Computed properties of CuBiSTe (P3m1)

CuBiSTe was derived from CuSbSTe (P3m1; itself made from MgTe by substitution) by replacing Sb by Bi.

PBEsol: plane-wave DFT (VASP), gave the structure
B3LYP: hybrid DFT (PySCF), at the PBEsol geometry
PET-MAD-S 1.6: machine-learned potential, relaxed for itself
rSCAN: meta-GGA DFT (GPAW), at the PBEsol geometry

Computing times, on virtual CPUs of a shared server
Method | k-points | One run
PBEsol (VASP) | 8×8×5 | not given
rSCAN (GPAW) | 8×8×5 | 91 s on 4 CPUs
B3LYP (PySCF) | 4×4×3 | not given
PET-MAD-S 1.6 | n/a | under 1 s on 1 CPU
One run is the wall time to compute the 4-atom cell from scratch, at fixed geometry with those k-points, plus any analysis of its bands, orbitals and charges, which differs between methods.

A machine-learned potential finds that this structure, once disturbed, distorts and gains at least 62 meV per atom. The B3LYP k-mesh misses a band edge, which was reached by a step of 0.60 eV along the PBEsol bands. Spin-orbit coupling is left out of the properties listed below, though the crystal holds Bi and Te. The formation energy's elemental references include the S8 molecule.

Trigonal, P3m1 (No. 156), with a = 4.494 Å, c = 6.446 Å
S 1c (2/3, 1/3, 0.853)
Cu 1c (2/3, 1/3, 0.503)
Bi 1b (1/3, 2/3, 0.969)
Te 1b (1/3, 2/3, 0.416)

Cu has 1 S at 2.26 and 3 Te at 2.65 Å; Bi has 3 S at 2.70 and 1 Te at 2.89 Å.

Property | Method and value
Band gap (eV) | PBEsol gives 0.18, B3LYP gives 1.03, rSCAN gives 0.35
Formation energy (eV/atom) | PBEsol gives −0.064, PET-MAD-S 1.6 gives −0.104
Volume per atom (Å³) | PBEsol gives 28.18, PET-MAD-S 1.6 gives 29.27
Bulk modulus (GPa) | PET-MAD-S 1.6 gives 46
Highest TO phonon at Γ (cm⁻¹) | PBEsol gives 249, PET-MAD-S 1.6 gives 208

At 0 K, PBEsol finds no imaginary vibration at the zone centre, though PET-MAD-S 1.6 finds it unstable, with imaginary vibration in a supercell of 32 atoms (down to 40i cm⁻¹).